CsRbNaScF6 (F-43m)

CsRbNaScF6 was derived from Rb2NaScF6 (Fm-3m) by replacing 50% of the Rb by Cs in an ordered pattern.

Method
We optimised the atoms and lattice with plane-wave PBEsol in Quantum ESPRESSO, keeping the symmetry. We then ran the hybrid HSE06 (VASP) and r2SCAN (GPAW) on the result. For comparison we relaxed it with the machine-learned potential SevenNet-l3i5+D3(BJ).

Structure
data_CsRbNaScF6
_symmetry_space_group_name_H-M 'F-43m'
_symmetry_Int_Tables_number 216
_cell_length_a 8.696
_cell_length_b 8.696
_cell_length_c 8.696
_cell_angle_alpha 90
_cell_angle_beta 90
_cell_angle_gamma 90
loop_
_atom_site_label
_atom_site_fract_x
_atom_site_fract_y
_atom_site_fract_z
F1 0 0 0.2321
Na1 0 0 0.5
Sc1 0 0 0
Cs1 0.25 0.25 0.25
Rb1 0.25 0.25 0.75

Na has 6 F at 2.33 Å; Sc has 6 F at 2.02 Å.

Stability
At 0 K, PBEsol finds no imaginary vibration at the zone centre.

Properties
Band gap (eV): PBEsol gives 7.13, HSE06 gives 9.49, r2SCAN gives 7.84
Formation energy (eV/atom): PBEsol gives −3.336, SevenNet-l3i5+D3(BJ) gives −3.428
Volume per atom (Å³): PBEsol gives 16.44, SevenNet-l3i5+D3(BJ) gives 16.85
Mean static permittivity: PBEsol gives 8.9
Bulk modulus (GPa): PBEsol gives 40, SevenNet-l3i5+D3(BJ) gives 38
Mean electronic permittivity: PBEsol gives 2.31
Shear modulus (GPa): PBEsol gives 22, SevenNet-l3i5+D3(BJ) gives 22

In PBEsol the gap is direct; the valence edge is mainly F p; the conduction edge is mainly Sc d. RevPBE in the program GPAW disagrees on the volume per atom, giving 18.33 Å³. Local-orbital LDA in the program CP2K disagrees on the volume per atom, giving 15.25 Å³.

Computing times, on virtual CPUs of a shared server
Method | k-points | One run
PBEsol (Quantum ESPRESSO) | 6×6×6 | 3.2 min on 1 CPU
r2SCAN (GPAW) | 6×6×6 | not given
HSE06 (VASP) | 3×3×3 | not given
SevenNet-l3i5+D3(BJ) | n/a | under 1 s on 1 CPU
One run is the wall time to compute the 10-atom cell from scratch, at fixed geometry with those k-points, plus any analysis of its bands, orbitals and charges, which differs between methods.